Relaxed structures: Ag3CuNi2Sn2

In Ag3CuNi2Sn2, every Ni atom was replaced by Pd or Au. Each began in the structure of Ag3CuNi2Sn2, and the atoms and the lattice relaxed within its symmetry.

Ag3CuNi2Sn2 (Amm2), relaxed in r2SCAN:
{"group": "Amm2", "cell": {"a": 4.479, "b": 5.859, "c": 9.713}, "sites": [["Ag", "2a", 0, 0, 0.8432], ["Ag", "4d", 0, 0.2372, 0.0855], ["Cu", "2b", 0.5, 0, 0.1594], ["Ni", "4e", 0.5, 0.2254, 0.4097], ["Sn", "2a", 0, 0, 0.3412], ["Sn", "2b", 0.5, 0, 0.6657]]}

Ag3CuNi2Sn2 (Amm2), relaxed in PBEsol:
{"group": "Amm2", "cell": {"a": 4.45, "b": 5.788, "c": 9.657}, "sites": [["Ag", "2a", 0, 0, 0.8428], ["Ag", "4d", 0, 0.2385, 0.0853], ["Cu", "2b", 0.5, 0, 0.158], ["Ni", "4e", 0.5, 0.2301, 0.4108], ["Sn", "2a", 0, 0, 0.3405], ["Sn", "2b", 0.5, 0, 0.6666]]}

Ag3CuPd2Sn2 (Amm2), relaxed in r2SCAN:
{"group": "Amm2", "cell": {"a": 4.638, "b": 5.933, "c": 9.887}, "sites": [["Ag", "2a", 0, 0, 0.839], ["Ag", "4d", 0, 0.2362, 0.0878], ["Cu", "2b", 0.5, 0, 0.1571], ["Pd", "4e", 0.5, 0.2427, 0.4124], ["Sn", "2a", 0, 0, 0.3396], ["Sn", "2b", 0.5, 0, 0.664]]}

Ag3CuPd2Sn2 (Amm2), relaxed in PBEsol:
{"group": "Amm2", "cell": {"a": 4.606, "b": 5.859, "c": 9.81}, "sites": [["Ag", "2a", 0, 0, 0.8386], ["Ag", "4d", 0, 0.2372, 0.0875], ["Cu", "2b", 0.5, 0, 0.1571], ["Pd", "4e", 0.5, 0.244, 0.4129], ["Sn", "2a", 0, 0, 0.3392], ["Sn", "2b", 0.5, 0, 0.6643]]}

Ag3CuAu2Sn2 (Amm2), relaxed in r2SCAN:
{"group": "Amm2", "cell": {"a": 4.692, "b": 5.966, "c": 10.406}, "sites": [["Ag", "2a", 0, 0, 0.8377], ["Ag", "4d", 0, 0.2404, 0.0867], ["Au", "4e", 0.5, 0.2481, 0.9213], ["Cu", "2b", 0.5, 0, 0.1488], ["Sn", "2a", 0, 0, 0.3292], ["Sn", "2b", 0.5, 0, 0.6684]]}

Ag3CuAu2Sn2 (Amm2), relaxed in PBEsol:
{"group": "Amm2", "cell": {"a": 4.675, "b": 5.869, "c": 10.292}, "sites": [["Ag", "2a", 0, 0, 0.837], ["Ag", "4d", 0, 0.2419, 0.0855], ["Au", "4e", 0.5, 0.2479, 0.9212], ["Cu", "2b", 0.5, 0, 0.1525], ["Sn", "2a", 0, 0, 0.3284], ["Sn", "2b", 0.5, 0, 0.6687]]}

Ag3CuAu2Sn2 (Amm2), held on the lattice of Ag3CuNi2Sn2, relaxed in r2SCAN:
{"group": "Amm2", "cell": {"a": 4.479, "b": 5.858, "c": 9.714}, "sites": [["Ag", "2a", 0, 0, 0.8346], ["Ag", "4d", 0, 0.2387, 0.0874], ["Au", "4e", 0.5, 0.2471, 0.9172], ["Cu", "2b", 0.5, 0, 0.1606], ["Sn", "2a", 0, 0, 0.3317], ["Sn", "2b", 0.5, 0, 0.664]]}

Ag3CuAu2Sn2 (Amm2), held on the lattice of Ag3CuNi2Sn2, relaxed in PBEsol:
{"group": "Amm2", "cell": {"a": 4.45, "b": 5.787, "c": 9.659}, "sites": [["Ag", "2a", 0, 0, 0.8345], ["Ag", "4d", 0, 0.2396, 0.0871], ["Au", "4e", 0.5, 0.2473, 0.9174], ["Cu", "2b", 0.5, 0, 0.1608], ["Sn", "2a", 0, 0, 0.3313], ["Sn", "2b", 0.5, 0, 0.6644]]}
